Relaxed structures: Fe3ZnC

In Fe3ZnC, a fraction x of the Zn atoms was replaced by Hg. Every composition used one cell of 10 atoms with 2 of these sites, and the atoms and the lattice relaxed.

Fe3ZnC (Pm-3m), spin-polarized, relaxed in PBE (VASP):
{"group": "Pm-3m", "cell": {"a": 3.773}, "sites": [["C", "1b", 0.5, 0.5, 0.5], ["Fe", "3c", 0, 0.5, 0.5], ["Zn", "1a", 0, 0, 0]]}
